HgZn4S2Te3 (R3m)

The starting structure is that of ZnTe (F-43m), with 1/5 of the Zn replaced by Hg and 2/5 of the Te replaced by S in one ordered arrangement.

How was it computed?
Our DFT code relaxed the cell in r2SCAN, with our DFT code's soft PAW datasets, plane waves to 500 eV, Gaussian smearing of 0.02 eV. That geometry also served for the hybrid HSE06 (VASP). A copy was also relaxed with PBEsol (our DFT code).

Computing times, on virtual CPUs of a shared AMD EPYC server
Method | k-points | One run
r2SCAN (our DFT code) | 7×7×7 | 3 min on 1 CPU
r2SCAN (VASP) | 7×7×7 | not given
PBEsol (our DFT code) | 7×7×7 | 2 min on 1 CPU
mBEEF (VASP) | 7×7×7 | not given
r2SCAN+rVV10 (our DFT code) | 7×7×7 | 79 s on 1 CPU
HSE06 (VASP) | 4×4×4 | not given
One run is the wall time to compute the 10-atom cell from scratch, at fixed geometry with those k-points, plus any analysis of its bands, orbitals and charges, which differs between methods. Semilocal runs correct the energies, forces and stresses of HSE06 (VASP) for a coarse k-mesh, and a single run's time leaves them out.

Spin-orbit coupling is left out of the properties listed below, though the crystal holds Hg and Te. The formation energy's elemental references include the S8 molecule. The HSE06 k-mesh is coarse, which can put its gap about 0.1 eV off.

What does the calculation predict?
Band gap (eV): r2SCAN gives 0.00, HSE06 gives 0.27, PBEsol gives 0.00
Formation energy (eV/atom): r2SCAN gives −0.550, PBEsol gives −0.415
Volume per atom (Å³): r2SCAN gives 26.07, PBEsol gives 25.48
Highest TO phonon at Γ (cm⁻¹): PBEsol gives 318

It has no band gap in r2SCAN. The force field Stillinger-Weber disagrees on the highest TO phonon at Γ, giving 412 cm⁻¹.

What is known of its stability?
At 0 K, PBEsol finds no imaginary vibration at the zone centre.

Where are the atoms?
The crystal is trigonal (R3m). Its primitive cell in fractional coordinates:
a, b, c = 4.178, 4.178, 17.414 Å; α, β, γ = 96.89°, 96.89°, 60°
S 0.4471 0.4471 0.3413
S 0.6535 0.6535 0.9604
Zn 0.6984 0.6984 0.0951
Zn 0.1015 0.1015 0.3045
Zn 0.492 0.492 0.4759
Zn 0.3081 0.3081 0.9242
Te 0.0506 0.0506 0.1519
Te 0.8442 0.8442 0.5327
Te 0.2571 0.2571 0.7714
Hg 0.8975 0.8975 0.6926

Hg has 4 Te at 2.76 to 2.77 Å.